Relaxed structures: Al3PAs2

In Al3PAs2, one Al atom in 15 (next to 2 As and 2 P) was replaced by Cd or Sn. All runs used one cell of 30 atoms, in which the atoms and the lattice relaxed.

Cd substituting for Al (next to 2 As and 2 P) in Al3PAs2 (Imm2), 1 in 15, relaxed in r2SCAN (VASP):
30
Lattice="5.9831 -5.9544 2.8231 -5.9831 -5.9544 -2.8231 7.9739 0 -5.6388" pbc="T T T"
Al 4.008 -7.899 -5.599
Al 7.967 -7.893 -5.612
Al 4.008 -4.01 -5.599
Al 7.967 -4.016 -5.612
P -3.851 -5.954 -4.301
As 4.019 -9.938 -4.233
P 0.041 -5.954 -4.215
P 3.987 -5.954 -4.225
P 7.937 -5.954 -4.225
As 4.019 -1.971 -4.233
As 7.983 -9.832 -4.13
As 7.983 -2.076 -4.13
Al -1.954 -5.954 -2.898
Al 2.01 -5.954 -2.873
Al 5.961 -5.954 -2.879
Al 9.933 -5.954 -2.894
Al 2.013 -9.985 -2.819
Al 5.987 -9.958 -2.755
Al 5.987 -1.951 -2.755
Al 2.013 -1.924 -2.819
As 1.973 -7.952 -1.435
As -1.993 -7.931 -1.423
As 5.959 -7.908 -1.384
As -1.993 -3.977 -1.423
As 1.973 -3.957 -1.435
As 5.959 -4.001 -1.384
Al 3.944 -7.886 0.025
Al 3.944 -4.023 0.025
P 3.849 -5.954 1.347
Cd 5.982 -5.954 2.719

Cd substituting for Al (next to 2 As and 2 P) in Al3PAs2 (Imm2), 1 in 15, relaxed in PBE (GPAW):
30
Lattice="6.0352 -6.0099 2.8486 -6.0352 -6.0099 -2.8486 8.0446 0 -5.6922" pbc="T T T"
Al 8.037 -7.962 -5.66
Al 8.037 -4.057 -5.66
Al 4.043 -7.969 -5.65
Al 4.043 -4.051 -5.65
As 4.056 -10.031 -4.273
P -3.892 -6.01 -4.335
P 0.042 -6.01 -4.254
P 4.022 -6.01 -4.265
P 8.007 -6.01 -4.263
As 4.056 -1.989 -4.273
As 8.053 -9.934 -4.176
As 8.053 -2.086 -4.176
Al -1.971 -6.01 -2.931
Al 2.028 -6.01 -2.903
Al 6.012 -6.01 -2.911
Al 10.021 -6.01 -2.927
Al 2.033 -10.083 -2.844
Al 6.042 -10.053 -2.778
Al 6.042 -1.967 -2.778
Al 2.033 -1.936 -2.844
As -2.01 -8.004 -1.437
As 1.989 -8.026 -1.449
As 6.011 -7.98 -1.398
As -2.01 -4.016 -1.437
As 1.989 -3.993 -1.449
As 6.011 -4.039 -1.398
Al 3.977 -7.954 0.028
Al 3.977 -4.066 0.028
P 3.89 -6.01 1.366
Cd 6.036 -6.01 2.738

Sn substituting for Al (next to 2 As and 2 P) in Al3PAs2 (Imm2), 1 in 15, relaxed in r2SCAN (VASP):
30
Lattice="5.9701 -5.9765 2.8024 -5.9701 -5.9765 -2.8024 7.9705 0 -5.6267" pbc="T T T"
Al 4.032 -7.919 -5.565
Al 7.969 -7.88 -5.618
Al 7.969 -4.073 -5.618
Al 4.032 -4.034 -5.565
As 4 -9.969 -4.227
P 0.025 -5.976 -4.202
P 3.987 -5.976 -4.213
P 7.948 -5.976 -4.215
As 4 -1.984 -4.227
As 7.964 -9.84 -4.127
As 7.964 -2.113 -4.127
Al -1.941 -5.976 -2.864
Al 2.007 -5.976 -2.871
Al 5.966 -5.976 -2.882
Al 9.916 -5.976 -2.866
Al 2 -9.979 -2.82
Al 2 -1.974 -2.82
Al 5.942 -10.004 -2.744
Al 5.942 -1.949 -2.744
As -1.991 -7.956 -1.415
As 1.984 -7.961 -1.419
As 5.961 -7.945 -1.409
As -1.991 -3.997 -1.415
As 1.984 -3.992 -1.419
As 5.961 -4.008 -1.409
Al 3.967 -7.943 0.006
Al 3.967 -4.01 0.006
P 3.866 -5.976 1.339
P 8.087 -5.976 1.301
Sn 5.986 -5.976 2.76

Sn substituting for Al (next to 2 As and 2 P) in Al3PAs2 (Imm2), 1 in 15, relaxed in PBE (GPAW):
30
Lattice="6.0445 -6.0229 2.8431 -6.0445 -6.0229 -2.8431 8.0548 0 -5.6765" pbc="T T T"
Al 8.056 -7.943 -5.665
Al 8.056 -4.102 -5.665
Al 4.07 -7.978 -5.616
Al 4.07 -4.068 -5.616
As 4.042 -10.056 -4.265
P -3.898 -6.023 -4.337
P 8.027 -6.023 -4.25
As 4.042 -1.99 -4.265
As 8.06 -9.932 -4.159
P 0.027 -6.023 -4.24
P 4.026 -6.023 -4.25
As 8.06 -2.114 -4.159
Al -1.96 -6.023 -2.897
Al 2.029 -6.023 -2.908
Al 6.023 -6.023 -2.914
Al 10.014 -6.023 -2.899
Al 2.02 -10.064 -2.843
Al 6.009 -10.09 -2.76
Al 2.02 -1.982 -2.843
Al 6.009 -1.956 -2.76
As -2.012 -8.022 -1.428
As 2.005 -8.024 -1.436
As 6.032 -8.003 -1.415
As -2.012 -4.024 -1.428
As 2.005 -4.022 -1.436
As 6.032 -4.043 -1.415
Al 4.008 -8.004 0.007
Al 4.008 -4.042 0.007
P 3.896 -6.023 1.349
Sn 6.043 -6.023 2.776
